Relaxed structures: Mg14CuBi

In Mg14CuBi, one Mg atom in 28 (next to 12 Mg) was replaced by Li or Mn. All runs used one cell of 32 atoms, in which the atoms and the lattice relaxed.

Mg14CuBi (P-6m2), relaxed in r2SCAN:
{"group": "P-6m2", "cell": {"a": 6.31, "c": 10.19}, "sites": [["Bi", "1b", 0, 0, 0.5], ["Cu", "1a", 0, 0, 0], ["Mg", "2i", "2/3", "1/3", 0.2511], ["Mg", "3j", 0.5027, 0.0053, 0], ["Mg", "3k", 0.0015, 0.5008, 0.5], ["Mg", "6n", 0.1652, 0.3305, 0.2356]]}

Mg14CuBi (P-6m2), relaxed in PBEsol:
{"group": "P-6m2", "cell": {"a": 6.289, "c": 10.204}, "sites": [["Bi", "1b", 0, 0, 0.5], ["Cu", "1a", 0, 0, 0], ["Mg", "2i", "2/3", "1/3", 0.2521], ["Mg", "3j", 0.503, 0.006, 0], ["Mg", "3k", 0.0017, 0.5009, 0.5], ["Mg", "6n", 0.1648, 0.3296, 0.2351]]}

Mg14CuBi (P-6m2), relaxed in HSE06:
{"group": "P-6m2", "cell": {"a": 6.358, "c": 10.194}, "sites": [["Bi", "1b", 0, 0, 0.5], ["Cu", "1a", 0, 0, 0], ["Mg", "2i", "2/3", "1/3", 0.2513], ["Mg", "3j", 0.5028, 0.0055, 0], ["Mg", "3k", 0.0012, 0.5006, 0.5], ["Mg", "6n", 0.1655, 0.3311, 0.2364]]}

Mg14CuBi (P-6m2), relaxed in HSE12:
{"group": "P-6m2", "cell": {"a": 6.358, "c": 10.181}, "sites": [["Bi", "1b", 0, 0, 0.5], ["Cu", "1a", 0, 0, 0], ["Mg", "2h", "1/3", "2/3", 0.2511], ["Mg", "3j", 0.0053, 0.5027, 0], ["Mg", "3k", 0.5006, 0.0013, 0.5], ["Mg", "6n", 0.3313, 0.1656, 0.2366]]}

Li substituting for Mg (next to 12 Mg) in Mg14CuBi (P-6m2), 1 in 28, relaxed in r2SCAN:
{"group": "P3m1", "cell": {"a": 6.296, "c": 20.333}, "sites": [["Bi", "1b", "1/3", "2/3", 0.2501], ["Bi", "1b", "1/3", "2/3", 0.7513], ["Cu", "1b", "1/3", "2/3", 0.0014], ["Cu", "1b", "1/3", "2/3", 0.4994], ["Li", "1a", 0, 0, 0.1251], ["Mg", "1a", 0, 0, 0.3727], ["Mg", "1a", 0, 0, 0.6258], ["Mg", "1a", 0, 0, 0.8751], ["Mg", "3d", 0.002, 0.501, 0.381], ["Mg", "3d", 0.0022, 0.5011, 0.1186], ["Mg", "3d", 0.0026, 0.5013, 0.8833], ["Mg", "3d", 0.0029, 0.5014, 0.6177], ["Mg", "3d", 0.3266, 0.1633, 0.0016], ["Mg", "3d", 0.328, 0.164, 0.4993], ["Mg", "3d", 0.3325, 0.1663, 0.2477], ["Mg", "3d", 0.3346, 0.1673, 0.7506]]}

Li substituting for Mg (next to 12 Mg) in Mg14CuBi (P-6m2), 1 in 28, relaxed in PBEsol:
{"group": "P3m1", "cell": {"a": 6.278, "c": 20.342}, "sites": [["Bi", "1b", "1/3", "2/3", 0.25], ["Bi", "1b", "1/3", "2/3", 0.7517], ["Cu", "1b", "1/3", "2/3", 0.0016], ["Cu", "1b", "1/3", "2/3", 0.4992], ["Li", "1a", 0, 0, 0.1253], ["Mg", "1a", 0, 0, 0.3722], ["Mg", "1a", 0, 0, 0.6262], ["Mg", "1a", 0, 0, 0.8747], ["Mg", "3d", 0.0028, 0.5014, 0.3811], ["Mg", "3d", 0.003, 0.5015, 0.1185], ["Mg", "3d", 0.0033, 0.5017, 0.8836], ["Mg", "3d", 0.0037, 0.5019, 0.6175], ["Mg", "3d", 0.3258, 0.1629, 0.0017], ["Mg", "3d", 0.3275, 0.1637, 0.4993], ["Mg", "3d", 0.3327, 0.1663, 0.2475], ["Mg", "3d", 0.335, 0.1675, 0.7506]]}

Li substituting for Mg (next to 12 Mg) in Mg14CuBi (P-6m2), 1 in 28, relaxed in HSE06:
{"group": "P3m1", "cell": {"a": 6.334, "c": 20.421}, "sites": [["Bi", "1b", "1/3", "2/3", 0.2503], ["Bi", "1b", "1/3", "2/3", 0.7514], ["Cu", "1b", "1/3", "2/3", 0.0013], ["Cu", "1b", "1/3", "2/3", 0.4995], ["Li", "1a", 0, 0, 0.1252], ["Mg", "1a", 0, 0, 0.3726], ["Mg", "1a", 0, 0, 0.6258], ["Mg", "1a", 0, 0, 0.875], ["Mg", "3d", 0.0012, 0.5006, 0.1194], ["Mg", "3d", 0.0013, 0.5006, 0.3804], ["Mg", "3d", 0.0018, 0.5009, 0.8826], ["Mg", "3d", 0.0024, 0.5012, 0.6181], ["Mg", "3d", 0.3263, 0.1631, 0.0017], ["Mg", "3d", 0.3278, 0.1639, 0.4993], ["Mg", "3d", 0.3315, 0.1658, 0.2477], ["Mg", "3d", 0.3341, 0.167, 0.7505]]}

Li substituting for Mg (next to 12 Mg) in Mg14CuBi (P-6m2), 1 in 28, relaxed in HSE12:
{"group": "P3m1", "cell": {"a": 6.334, "c": 20.393}, "sites": [["Bi", "1b", "1/3", "2/3", 0.2506], ["Bi", "1b", "1/3", "2/3", 0.7511], ["Cu", "1b", "1/3", "2/3", 0.0011], ["Cu", "1b", "1/3", "2/3", 0.4996], ["Li", "1a", 0, 0, 0.1252], ["Mg", "1a", 0, 0, 0.3728], ["Mg", "1a", 0, 0, 0.6257], ["Mg", "1a", 0, 0, 0.875], ["Mg", "3d", 0.0008, 0.5004, 0.1195], ["Mg", "3d", 0.001, 0.5005, 0.3804], ["Mg", "3d", 0.0015, 0.5007, 0.8824], ["Mg", "3d", 0.0022, 0.5011, 0.6182], ["Mg", "3d", 0.3265, 0.1632, 0.0016], ["Mg", "3d", 0.3279, 0.164, 0.4993], ["Mg", "3d", 0.3314, 0.1657, 0.2478], ["Mg", "3d", 0.334, 0.167, 0.7505]]}

Mn substituting for Mg (next to 12 Mg) in Mg14CuBi (P-6m2), 1 in 28, spin-polarized, relaxed in r2SCAN:
{"group": "P3m1", "cell": {"a": 6.281, "c": 20.291}, "sites": [["Bi", "1b", "1/3", "2/3", 0.2519], ["Bi", "1b", "1/3", "2/3", 0.7519], ["Cu", "1b", "1/3", "2/3", 0.0005], ["Cu", "1b", "1/3", "2/3", 0.4997], ["Mg", "1a", 0, 0, 0.3721], ["Mg", "1a", 0, 0, 0.6254], ["Mg", "1a", 0, 0, 0.8754], ["Mg", "3d", 0.0011, 0.5006, 0.3801], ["Mg", "3d", 0.0021, 0.501, 0.8845], ["Mg", "3d", 0.0028, 0.5014, 0.6177], ["Mg", "3d", 0.004, 0.502, 0.1189], ["Mg", "3d", 0.3228, 0.1614, 0.0036], ["Mg", "3d", 0.3282, 0.1641, 0.4989], ["Mg", "3d", 0.3289, 0.1644, 0.2451], ["Mg", "3d", 0.3347, 0.1673, 0.7508], ["Mn", "1a", 0, 0, 0.1243]]}

Mn substituting for Mg (next to 12 Mg) in Mg14CuBi (P-6m2), 1 in 28, spin-polarized, relaxed in PBEsol:
{"group": "P3m1", "cell": {"a": 6.255, "c": 20.224}, "sites": [["Bi", "1b", "1/3", "2/3", 0.2525], ["Bi", "1b", "1/3", "2/3", 0.7532], ["Cu", "1b", "1/3", "2/3", 0.0011], ["Cu", "1b", "1/3", "2/3", 0.499], ["Mg", "1a", 0, 0, 0.3704], ["Mg", "1a", 0, 0, 0.6259], ["Mg", "1a", 0, 0, 0.8758], ["Mg", "3d", 0.0009, 0.5005, 0.3794], ["Mg", "3d", 0.0024, 0.5012, 0.8862], ["Mg", "3d", 0.0036, 0.5018, 0.6176], ["Mg", "3d", 0.0065, 0.5032, 0.1189], ["Mg", "3d", 0.3198, 0.1599, 0.0054], ["Mg", "3d", 0.3266, 0.1633, 0.2424], ["Mg", "3d", 0.3276, 0.1638, 0.4984], ["Mg", "3d", 0.3351, 0.1676, 0.7513], ["Mn", "1a", 0, 0, 0.1238]]}

Mn substituting for Mg (next to 12 Mg) in Mg14CuBi (P-6m2), 1 in 28, spin-polarized, relaxed in HSE06:
{"group": "P3m1", "cell": {"a": 6.328, "c": 20.395}, "sites": [["Bi", "1b", "1/3", "2/3", 0.2516], ["Bi", "1b", "1/3", "2/3", 0.7511], ["Cu", "1b", "1/3", "2/3", 0.0004], ["Cu", "1b", "1/3", "2/3", 0.4998], ["Mg", "1a", 0, 0, 0.3728], ["Mg", "1a", 0, 0, 0.6254], ["Mg", "1a", 0, 0, 0.8748], ["Mg", "3d", 0.0008, 0.5004, 0.3803], ["Mg", "3d", 0.0015, 0.5008, 0.8832], ["Mg", "3d", 0.0021, 0.5011, 0.6182], ["Mg", "3d", 0.0027, 0.5013, 0.1192], ["Mg", "3d", 0.3243, 0.1622, 0.0025], ["Mg", "3d", 0.3281, 0.164, 0.4992], ["Mg", "3d", 0.3302, 0.1651, 0.2467], ["Mg", "3d", 0.3343, 0.1671, 0.7505], ["Mn", "1a", 0, 0, 0.1247]]}

Mn substituting for Mg (next to 12 Mg) in Mg14CuBi (P-6m2), 1 in 28, spin-polarized, relaxed in HSE12:
{"group": "P3m1", "cell": {"a": 6.331, "c": 20.375}, "sites": [["Bi", "1b", "1/3", "2/3", 0.2515], ["Bi", "1b", "1/3", "2/3", 0.7506], ["Cu", "1b", "1/3", "2/3", 0.0003], ["Cu", "1b", "1/3", "2/3", 0.5], ["Mg", "1a", 0, 0, 0.3732], ["Mg", "1a", 0, 0, 0.6253], ["Mg", "1a", 0, 0, 0.8747], ["Mg", "3d", 0.0009, 0.5004, 0.3805], ["Mg", "3d", 0.0014, 0.5007, 0.8828], ["Mg", "3d", 0.0019, 0.5009, 0.6182], ["Mg", "3d", 0.0022, 0.5011, 0.1192], ["Mg", "3d", 0.325, 0.1625, 0.002], ["Mg", "3d", 0.3281, 0.1641, 0.4993], ["Mg", "3d", 0.3308, 0.1654, 0.2474], ["Mg", "3d", 0.3343, 0.1671, 0.7504], ["Mn", "1a", 0, 0, 0.1248]]}
